Relaxed structures: BaTiSi3O9

One point defect at a time was put into BaTiSi3O9: O vacancy (2-fold site); Ba interstitial. The perfect cell has 28 atoms. Its lattice was held, and the atoms relaxed.

BaTiSi3O9 (P-6c2), relaxed in PBE (Quantum ESPRESSO):
{"group": "P-6c2", "cell": {"a": 6.719, "c": 9.89}, "sites": [["Ba", "2a", 0, 0, 0], ["O", "6k", 0.1402, 0.4119, 0.75], ["O", "12l", 0.4214, 0.0965, 0.113], ["Si", "6k", 0.0446, 0.4487, 0.25], ["Ti", "2e", "2/3", "1/3", 0]]}

A neutral O vacancy (2-fold site) in BaTiSi3O9 (P-6c2), 28-atom cell, relaxed in PBE (Quantum ESPRESSO):
27
Lattice="6.7186 0 0 -3.3593 5.8185 0 0 0 9.8899" pbc="T T T"
Ti 3.341 1.934 0.026
O 2.643 0.489 1.136
O 4.963 1.877 1.12
O 2.486 3.454 1.122
O 0.42 2.365 2.472
Si -1.224 2.595 2.472
Si 1.56 3.593 2.472
O -1.519 4.22 2.472
Si -0.326 5.412 2.472
O 2.643 0.489 3.809
O 4.963 1.877 3.825
O 2.486 3.454 3.823
Ti 3.341 1.934 4.919
Ba -3.311 5.815 4.96
O 4.203 0.585 6.067
O 1.737 1.896 6.059
O 4.126 3.366 6.054
O -0.442 2.402 7.417
Si 1.205 2.621 7.417
Si -1.711 3.464 7.417
O 1.497 4.25 7.417
O -1.073 5.007 7.417
Si 0.486 5.575 7.417
O 4.203 0.585 8.768
O 1.737 1.896 8.776
O 4.126 3.366 8.781
Ba -3.311 5.815 9.875

A neutral Ba interstitial in BaTiSi3O9 (P-6c2), 28-atom cell, spin-polarized, relaxed in PBE (Quantum ESPRESSO):
{"group": "P312", "cell": {"a": 6.719, "c": 9.89}, "sites": [["Ba", "1c", "1/3", "2/3", 0], ["Ba", "1d", "1/3", "2/3", 0.5], ["Ba", "1f", "2/3", "1/3", 0.5], ["O", "6l", 0.004, 0.2615, 0.3857], ["O", "6l", 0.022, 0.2616, 0.1086], ["O", "6l", 0.4698, 0.0852, 0.7528], ["Si", "6l", 0.377, 0.1046, 0.2409], ["Ti", "1a", 0, 0, 0], ["Ti", "1b", 0, 0, 0.5]]}
